Relaxed structures: CsYHgSe3

Films of CsYHgSe3 with (110) faces were cut to different thicknesses. Each has the bulk's composition, and bare surfaces. The in-plane lattice was held at the bulk's, and all atoms relaxed.

CsYHgSe3 (Cmcm), relaxed in r2SCAN (VASP):
{"group": "Cmcm", "cell": {"a": 4.273, "b": 16.15, "c": 11.122}, "sites": [["Cs", "4c", 0, 0.2566, 0.25], ["Hg", "4c", 0, 0.4517, 0.75], ["Se", "4c", 0, 0.0587, 0.75], ["Se", "8f", 0, 0.3805, 0.5403], ["Y", "4a", 0, 0, 0]]}

CsYHgSe3 (Cmcm), relaxed in PBEsol (GPAW):
{"group": "Cmcm", "cell": {"a": 4.21, "b": 15.872, "c": 10.929}, "sites": [["Cs", "4c", 0, 0.2538, 0.25], ["Hg", "4c", 0, 0.4558, 0.75], ["Se", "4c", 0, 0.0632, 0.75], ["Se", "8f", 0, 0.379, 0.5403], ["Y", "4a", 0, 0, 0]]}

The (110) surface of CsYHgSe3 (Cmcm), 4.1 Å film, relaxed in r2SCAN (VASP):
12
Lattice="11.1216 0 0 0 8.3527 0 0 0 16.7131" pbc="T T F"
Hg 8.341 7.435 6.742
Se 5.886 7.191 6.772
Se 10.797 7.191 6.772
Cs 2.78 5.573 7.205
Se 2.78 0.723 8.074
Y 0 1.097 8.357
Y 5.561 1.097 8.357
Se 8.341 1.472 8.639
Cs 8.341 4.975 9.508
Se 0.325 3.356 9.941
Se 5.236 3.356 9.941
Hg 2.78 3.113 9.972

The (110) surface of CsYHgSe3 (Cmcm), 4.1 Å film, relaxed in PBEsol (GPAW):
12
Lattice="10.9293 0 0 0 8.2104 0 0 0 16.7131" pbc="T T F"
Se 5.755 7.052 6.775
Se 10.639 7.052 6.775
Hg 8.197 7.395 6.797
Cs 2.732 5.475 7.273
Se 2.732 0.697 8.053
Y 0 1.079 8.357
Y 5.465 1.079 8.357
Se 8.197 1.46 8.66
Cs 8.197 4.892 9.44
Hg 2.732 2.973 9.916
Se 0.29 3.315 9.938
Se 5.175 3.315 9.938

The (110) surface of CsYHgSe3 (Cmcm), 8.1 Å film, relaxed in r2SCAN (VASP):
24
Lattice="11.1216 0 0 0 8.3527 0 0 0 20.786" pbc="T T F"
Hg 8.341 7.345 6.555
Se 5.884 7.184 6.68
Se 10.799 7.184 6.68
Cs 2.78 5.22 7.037
Se 8.341 1.831 8.05
Se 2.78 0.443 8.165
Y 5.638 0.87 8.548
Y 11.044 0.87 8.548
Cs 8.341 5.189 9.513
Se 0.482 3.513 9.713
Se 5.079 3.513 9.713
Hg 2.78 2.19 10.178
Hg 8.341 1.102 10.608
Se 6.043 8.132 11.073
Se 10.639 8.132 11.073
Cs 2.78 6.455 11.273
Y 0.077 2.422 12.238
Y 5.483 2.422 12.238
Se 8.341 2.849 12.621
Se 2.78 1.461 12.736
Cs 8.341 6.425 13.749
Se 0.323 4.461 14.106
Se 5.238 4.461 14.106
Hg 2.78 4.3 14.231

The (110) surface of CsYHgSe3 (Cmcm), 8.1 Å film, relaxed in PBEsol (GPAW):
24
Lattice="10.9293 0 0 0 8.2104 0 0 0 20.786" pbc="T T F"
Hg 8.197 7.275 6.631
Se 5.747 7.058 6.713
Se 10.647 7.058 6.713
Cs 2.732 5.13 7.104
Se 8.197 1.834 8.059
Se 2.732 0.413 8.187
Y 5.54 0.856 8.576
Y 10.854 0.856 8.576
Cs 8.197 5.097 9.526
Se 0.471 3.487 9.715
Se 4.994 3.487 9.715
Hg 2.732 2.154 10.187
Hg 8.197 1.082 10.599
Se 5.936 7.96 11.071
Se 10.458 7.96 11.071
Cs 2.732 6.349 11.26
Y 0.075 2.38 12.21
Y 5.39 2.38 12.21
Se 8.197 2.823 12.599
Se 2.732 1.402 12.727
Cs 8.197 6.317 13.682
Se 0.283 4.389 14.073
Se 5.182 4.389 14.073
Hg 2.732 4.172 14.155

The (110) surface of CsYHgSe3 (Cmcm), 12.2 Å film, relaxed in r2SCAN (VASP):
36
Lattice="11.1216 0 0 0 8.3527 0 0 0 24.8588" pbc="T T F"
Hg 8.341 7.416 6.432
Se 5.881 7.246 6.58
Se 10.802 7.246 6.58
Cs 2.78 5.264 6.943
Se 8.341 1.802 8.033
Se 2.78 0.359 8.21
Y 5.616 0.866 8.537
Y 11.066 0.866 8.537
Cs 8.341 5.201 9.285
Se 0.428 3.433 9.812
Se 5.133 3.433 9.812
Hg 2.78 2.321 10.049
Hg 8.341 0.923 10.539
Se 6.048 8.039 11.02
Se 10.635 8.039 11.02
Cs 2.78 6.227 11.202
Se 8.341 3.087 12.224
Y 0 2.195 12.429
Y 5.561 2.195 12.429
Se 2.78 1.302 12.635
Cs 8.341 6.515 13.657
Se 0.487 4.703 13.839
Se 5.074 4.703 13.839
Hg 2.78 3.466 14.32
Hg 8.341 2.068 14.81
Se 5.989 0.957 15.047
Se 10.694 0.957 15.047
Cs 2.78 7.541 15.574
Y 0.055 3.523 16.322
Y 5.506 3.523 16.322
Se 8.341 4.03 16.649
Se 2.78 2.587 16.826
Cs 8.341 7.478 17.916
Se 0.32 5.496 18.279
Se 5.241 5.496 18.279
Hg 2.78 5.326 18.427

The (110) surface of CsYHgSe3 (Cmcm), 12.2 Å film, relaxed in PBEsol (GPAW):
36
Lattice="10.9293 0 0 0 8.2104 0 0 0 24.8588" pbc="T T F"
Hg 8.197 7.339 6.521
Se 5.744 7.125 6.643
Se 10.65 7.125 6.643
Cs 2.732 5.161 7.036
Se 8.197 1.801 8.071
Se 2.732 0.323 8.25
Y 5.52 0.856 8.597
Y 10.874 0.856 8.597
Cs 8.197 5.12 9.308
Se 0.422 3.403 9.853
Se 5.043 3.403 9.853
Hg 2.732 2.218 10.118
Hg 8.197 0.932 10.57
Se 5.94 7.874 11.051
Se 10.454 7.874 11.051
Cs 2.732 6.105 11.205
Se 8.197 3.098 12.203
Y 0 2.157 12.429
Y 5.465 2.157 12.429
Se 2.732 1.216 12.656
Cs 8.197 6.42 13.653
Se 0.476 4.651 13.808
Se 4.989 4.651 13.808
Hg 2.732 3.383 14.289
Hg 8.197 2.097 14.741
Se 5.886 0.911 15.006
Se 10.508 0.911 15.006
Cs 2.732 7.404 15.551
Y 0.055 3.459 16.262
Y 5.41 3.459 16.262
Se 8.197 3.991 16.609
Se 2.732 2.513 16.788
Cs 8.197 7.364 17.823
Se 0.279 5.4 18.216
Se 5.185 5.4 18.216
Hg 2.732 5.186 18.338
